Li2ZnSiS2Se2 (C2)

Li2ZnSiS2Se2 was built from Cu2ZnSiS2Se2 (C2) by replacing Cu by Li.

Method
We optimised the atoms and lattice with plane-wave HSE06, keeping the symmetry. For comparison we relaxed it with r2SCAN and r2SCAN+SOC.

Computing times, on virtual CPUs of a shared AMD EPYC server
Method | k-points | One run
HSE06 | 4×4×4 | 1.7 min on 1 CPU
r2SCAN | 6×6×6 | 84 s on 1 CPU
r2SCAN+SOC | 6×6×6 | 98 s on 2 CPUs
DD-RSH-CAM | 3×3×3 | 81 s on 1 CPU
One run is the wall time to compute the 8-atom cell from scratch, at fixed geometry with those k-points, plus any analysis of its bands, orbitals and charges, which differs between methods. One run of DD-RSH-CAM leaves out the run for its permittivity. Semilocal runs correct the energies, forces and stresses of HSE06 for a coarse k-mesh, and a single run's time leaves them out.

The formation energy's elemental references include the S8 molecule.

Structure
The crystal is monoclinic (C2). Its primitive cell in extended XYZ format, in Å:
8
Lattice="6.3221 -2.6901 0.1824 6.3221 2.6901 0.1824 -2.3471 0 4.8161" pbc="T T T"
Si 5.149 -2.619 2.59
S 6.84 -1.431 2.045
S 3.457 -1.431 3.136
Li 2.507 -0.018 1.426
Li 7.79 -0.018 3.755
Zn 6.322 -0.038 0.182
Se 5.854 1.456 4.324
Se 4.443 1.456 0.857

Li has 2 S at 2.40 to 2.41 and 2 Se at 2.50 to 2.51 Å; Zn has 2 S at 2.38 and 2 Se at 2.49 Å; Si has 2 S at 2.14 and 2 Se at 2.28 Å.

Stability
At 0 K, HSE06 finds no imaginary vibration at the zone centre.

Properties
Property | HSE06 | r2SCAN | r2SCAN+SOC
Band gap (eV) | 3.30 | 2.70 | 2.69
Formation energy (eV/atom) | −1.038 | −1.066 | −1.065
Volume per atom (Å³) | 20.76 | 20.66 | 20.66
Harmonic-mean electron mass (m_e) | n/a | 0.253 | n/a
Harmonic-mean hole mass (m_e) | n/a | 1.15 | n/a
Highest TO phonon at Γ (cm⁻¹) | 521 | 512 | n/a

In HSE06 the gap is indirect.